Computed properties of RuIrGaAl (P4mm)

The starting structure is that of IrAl (Pm-3m), with half of the Al replaced by Ga and half of the Ir replaced by Ru in one ordered arrangement.

PBEsol: plane-wave DFT (GPAW), gave the structure
PET-OMat-S: machine-learned potential, relaxed for itself
MS2: meta-GGA DFT (GPAW), at the PBEsol geometry

Computing times, on virtual CPUs of a shared server
Method | k-points | One run
PBEsol (GPAW) | 11×11×6 | 84 s on 2 CPUs
MS2 (GPAW) | 11×11×6 | 4.5 min on 2 CPUs
PET-OMat-S | n/a | under 1 s on 1 CPU
One run is the wall time to compute the 4-atom cell from scratch, at fixed geometry with those k-points, plus any analysis of its bands, orbitals and charges, which differs between methods.

The density of states is a broadened average over interpolated bands, and can be 20% or more from the value at the Fermi level itself. The Fermi velocity is from interpolated bands, which at times puts it 10 to 20% too low.

Property | PBEsol | PET-OMat-S | MS2
Formation energy (eV/atom) | −0.611 | −0.604 | n/a
Volume per atom (Å³) | 13.42 | 13.79 | n/a
Bulk modulus (GPa) | n/a | 211 | n/a
Density of states at E_F (states/eV per atom) | 0.41 | n/a | 0.35
Highest phonon at Γ (cm⁻¹) | 363 | 343 | n/a
Mean Fermi velocity (10⁵ m/s) | 5.5 | n/a | 6.2

It has no band gap in PBEsol, and the states at the Fermi level are mainly Ru d and Ir d. Local-orbital PBE in the program CP2K has no result, as it failed a test of convergence.

At 0 K, PBEsol finds no imaginary vibration at the zone centre.

The crystal is tetragonal (P4mm). Its primitive cell in fractional coordinates:
a, b, c = 2.991, 2.991, 5.999 Å; α, β, γ = 90°, 90°, 90°
Al 0 0 0.494
Ga 0 0 0.009
Ru 0.5 0.5 0.2492
Ir 0.5 0.5 0.7478